Computed properties of PbGe3Si4C4Sn4 (C2)

PbGe3Si4C4Sn4 was derived from GeSiCSn (I212121; itself made from SiGe by substitution) by replacing 25% of the Ge by Pb in an ordered pattern.

r2SCAN: meta-GGA DFT (VASP), gave the structure
HSE06: hybrid DFT (VASP), at the r2SCAN geometry
PBEsol: plane-wave DFT (VASP), relaxed for itself
SevenNet-0: machine-learned potential, relaxed for itself

Computing times, on virtual CPUs of a shared Intel Xeon server
Method | k-points | One run
r2SCAN (VASP) | 6×6×5 | not given
r2SCAN (GPAW) | 6×6×5 | 8.2 min on 8 CPUs
PBEsol (VASP) | 6×6×5 | not given
HSE06 (VASP) | 3×3×3 | not given
SevenNet-0 | n/a | under 1 s on 1 CPU
One run is the wall time to compute the 16-atom cell from scratch, at fixed geometry with those k-points, plus any analysis of its bands, orbitals and charges, which differs between methods.

Spin-orbit coupling is left out of the properties listed below, though the crystal holds Pb. The formation energy's elemental references include diamond-cubic C.

data_PbGe3Si4C4Sn4
_symmetry_space_group_name_H-M 'C2'
_symmetry_Int_Tables_number 5
_cell_length_a 7.523
_cell_length_b 10.487
_cell_length_c 7.581
_cell_angle_alpha 90
_cell_angle_beta 92.3
_cell_angle_gamma 90
loop_
_atom_site_label
_atom_site_fract_x
_atom_site_fract_y
_atom_site_fract_z
C1 0 0.5254 0.5
C2 0 0.0218 0
C3 0.2506 0.2278 0.2419
Si1 0.465 0.1254 0.2852
Si2 0.0376 0.1286 0.1998
Pb1 0 0.0153 0.5
Ge1 0 0.5163 0
Ge2 0.2476 0.2354 0.7521
Sn1 0.2039 0.3661 0.4641
Sn2 0.2824 0.3773 0.0296

Method | Band gap (eV) | Formation energy (eV/atom) | Volume per atom (Å³)
r2SCAN | 0.24 | 0.437 | 18.67
HSE06 | 0.58 | n/a | n/a
PBEsol | 0.04 | 0.432 | 18.49
SevenNet-0 | n/a | 0.460 | 18.89

At 0 K, SevenNet-0 finds almost no stiffness against one strain. In r2SCAN it is unstable against its elements.